Relaxed structures: Co2NiAg

Films of Co2NiAg with (100) faces were cut to different thicknesses. Each has the bulk's composition, and bare surfaces. Indices refer to the conventional cell of the ordered crystal (I4/mmm). On the tetragonal axes of the simpler crystal in which Ni and Ag aren't told apart, (100) is of the type {110}. The in-plane lattice was held at the bulk's, and all atoms relaxed.

The (100) surface of Co2NiAg (I4/mmm), 3.6 Å film, spin-polarized, relaxed in PBEsol:
8
Lattice="7.5159 0 0 0 3.5739 0 0 0 14.7869" pbc="T T F"
Ag 3.758 1.787 5.915
Co 1.628 0 6.737
Co 5.888 0 6.737
Ni 0 1.787 7.038
Ni 3.758 0 7.749
Co 2.13 1.787 8.05
Co 5.386 1.787 8.05
Ag 0 0 8.872

The (100) surface of Co2NiAg (I4/mmm), 3.6 Å film, spin-polarized, relaxed in r2SCAN:
8
Lattice="7.7773 0 0 0 3.577 0 0 0 14.7869" pbc="T T F"
Ag 3.889 1.788 5.767
Co 1.567 0 6.759
Co 6.211 0 6.759
Ni 0 1.788 7.193
Ni 3.889 0 7.594
Co 2.322 1.788 8.028
Co 5.455 1.788 8.028
Ag 0 0 9.02

The (100) surface of Co2NiAg (I4/mmm), 5.4 Å film, spin-polarized, relaxed in PBEsol:
12
Lattice="7.5159 0 0 0 3.5739 0 0 0 16.5739" pbc="T T F"
Ag 3.758 1.787 6.318
Ni 0 1.787 6.548
Co 1.84 0 6.633
Co 5.676 0 6.633
Ag 0 0 8.287
Ni 3.758 0 8.287
Co 1.938 1.787 8.287
Co 5.578 1.787 8.287
Co 1.84 0 9.941
Co 5.676 0 9.941
Ni 0 1.787 10.026
Ag 3.758 1.787 10.256

The (100) surface of Co2NiAg (I4/mmm), 5.4 Å film, spin-polarized, relaxed in r2SCAN:
12
Lattice="7.7773 0 0 0 3.577 0 0 0 16.5739" pbc="T T F"
Ag 3.889 1.788 6.295
Ni 0 1.788 6.509
Co 1.901 0 6.603
Co 5.877 0 6.603
Ag 0 0 8.287
Ni 3.889 0 8.287
Co 2.015 1.788 8.287
Co 5.762 1.788 8.287
Co 1.901 0 9.971
Co 5.877 0 9.971
Ni 0 1.788 10.065
Ag 3.889 1.788 10.279

The (100) surface of Co2NiAg (I4/mmm), 7.1 Å film, spin-polarized, relaxed in PBEsol:
16
Lattice="7.5159 0 0 0 3.5739 0 0 0 18.3608" pbc="T T F"
Ag 3.758 1.787 6.146
Co 1.761 0 6.646
Co 5.755 0 6.646
Ni 0 1.787 6.632
Ni 3.758 0 8.038
Co 1.915 1.787 8.106
Co 5.601 1.787 8.106
Ag 0 0 8.48
Ag 3.758 1.787 9.881
Co 1.843 0 10.255
Co 5.673 0 10.255
Ni 0 1.787 10.322
Ni 3.758 0 11.729
Co 1.997 1.787 11.715
Co 5.519 1.787 11.715
Ag 0 0 12.215

The (100) surface of Co2NiAg (I4/mmm), 7.1 Å film, spin-polarized, relaxed in r2SCAN:
16
Lattice="7.7773 0 0 0 3.577 0 0 0 18.3608" pbc="T T F"
Ag 3.889 1.788 6.123
Co 1.822 0 6.588
Co 5.956 0 6.588
Ni 0 1.788 6.627
Ni 3.889 0 8.022
Co 1.985 1.788 8.154
Co 5.792 1.788 8.154
Ag 0 0 8.456
Ag 3.889 1.788 9.905
Co 1.904 0 10.207
Co 5.874 0 10.207
Ni 0 1.788 10.339
Ni 3.889 0 11.734
Co 2.067 1.788 11.773
Co 5.71 1.788 11.773
Ag 0 0 12.238
